Computed properties of GaB2N2P (I-4m2)

GaB2N2P was derived from AlB2N2P (I-4m2; itself made from BN by substitution) by replacing Al by Ga.

Method
We optimised the atoms and lattice with plane-wave PBEsol in Quantum ESPRESSO, keeping the symmetry. We then ran the hybrid HSE06@PBE (GPAW) on the result.

Computing times, on virtual CPUs of a shared server
Method | k-points | One run
PBEsol (Quantum ESPRESSO) | 9×9×9 | 2.3 min on 1 CPU
r2SCAN+rVV10 (VASP) | 9×9×9 | not given
HSE06@PBE (GPAW) | 5×5×5 | not given
One run is the wall time to compute the 6-atom cell from scratch, at fixed geometry with those k-points, plus any analysis of its bands, orbitals and charges, which differs between methods.

The formation energy's elemental references include orthorhombic P. A mobility here is the drift mobility that phonons alone allow, with no impurities, defects or alloy disorder; a Hall mobility can be 0.6 to 2 times that. It is from the Boltzmann equation at the PBEsol geometry, with bands fitted to a separate HSE06 run and spin–orbit coupling added. The phonons and couplings are PBE's, but their electric fields are screened by a lower permittivity, from a rule tuned to measured ones. In tests it was 0.7 to 1.1 times the highest measured mobility for the purest crystals (Si, Ge, GaAs and InP), and 0.5 to 3 times it for most others. A change of under about 10% can be numerical. For electrons, two kinds of valley lie so close in energy that HSE06's usual error could change the mobility greatly.

Properties
Band gap (eV): PBEsol gives 0.78, HSE06@PBE gives 1.82
Formation energy (eV/atom): PBEsol gives −0.399
Volume per atom (Å³): PBEsol gives 9.55
Electron mobility at 300 K (mean over directions), in cm²/(V s): PBEsol gives 238

In PBEsol the gap is nearly direct; the valence edge is mainly P p and N p; the conduction edge is mainly B p and N s.

Stability
At 0 K, PBEsol finds no imaginary vibration at the zone centre.

Structure
The crystal is tetragonal (I-4m2). Its primitive cell in extended XYZ format, in Å:
6
Lattice="0 -2.9753 0 -2.9753 0 0 1.4877 -1.4877 -6.4697" pbc="T T T"
B -1.488 -1.488 -2.042
B 0 -2.975 -4.428
N 0 -1.488 -1.215
N 0 -1.488 -5.254
Ga 0 0 0
P -1.488 -2.975 -3.235